Crystal record: Rb3AgTe (P63/m)

Rb3AgTe was derived from Cs3AgTe (P21/m) by replacing Cs by Rb.

We optimised the atoms and lattice with plane-wave r2SCAN in our DFT code, keeping the symmetry. For comparison we relaxed it with the hybrid HSE06 (our DFT code), PBEsol (our DFT code) and the machine-learned potential SevenNet-l3i5.

Computing times, on virtual CPUs of a shared AMD EPYC server
Method | k-points | One run
r2SCAN (our DFT code) | 4×6×4 | 55 s on 1 CPU
r2SCAN (VASP) | 4×6×4 | not given
PBEsol (our DFT code) | 4×6×4 | 38 s on 1 CPU
revTPSS (VASP) | 4×6×4 | not given
HSE12s (our DFT code) | 4×6×4 | 38 s on 8 CPUs
HSE06 (our DFT code) | 4×6×4 | 37 s on 8 CPUs
SevenNet-l3i5 | n/a | under 1 s on 1 CPU
One run is the wall time to compute the 10-atom cell from scratch, at fixed geometry with those k-points, plus any analysis of its bands, orbitals and charges, which differs between methods.

HSE06 tends to make a metal's bands too wide and its moments too large, so a GGA is often nearer to measurement. The density of states is a broadened average over interpolated bands, and can be 20% or more from the value at the Fermi level itself.

The crystal is hexagonal (P63/m). Its primitive cell in POSCAR format:
Rb3AgTe
1.0
0 4.8204 -8.3491
-5.4681 0 0
0 4.8204 8.3491
Ag Te Rb
2 2 6
Direct
0 0.75 0.5
0 0.25 0.5
0.6667 0.75 0.8333
0.3333 0.25 0.1667
0.0827 0.75 0.197
0.9173 0.25 0.803
0.303 0.75 0.8857
0.697 0.25 0.1143
0.6143 0.75 0.4173
0.3857 0.25 0.5827

Formation energy (eV/atom): r2SCAN gives −0.668, HSE06 gives −0.601, PBEsol gives −0.512, SevenNet-l3i5 gives −0.651
Volume per atom (Å³): r2SCAN gives 44.01, HSE06 gives 45.76, PBEsol gives 42.49, SevenNet-l3i5 gives 44.44
Bulk modulus (GPa): PBEsol gives 14, SevenNet-l3i5 gives 16
Density of states at E_F (states/eV per atom): r2SCAN gives 0.42, HSE06 gives 0.41, PBEsol gives 0.43
Highest phonon at Γ (cm⁻¹): r2SCAN gives 168, HSE06 gives 182, PBEsol gives 192, SevenNet-l3i5 gives 166

It has no band gap in r2SCAN. It has none in HSE12s or HSE06 either. With 5×8×5 k-points in place of 4×6×4, r2SCAN gives a density of states at E_F of 0.36 states/eV per atom.

At 0 K, r2SCAN finds a vibration that is very soft or unstable.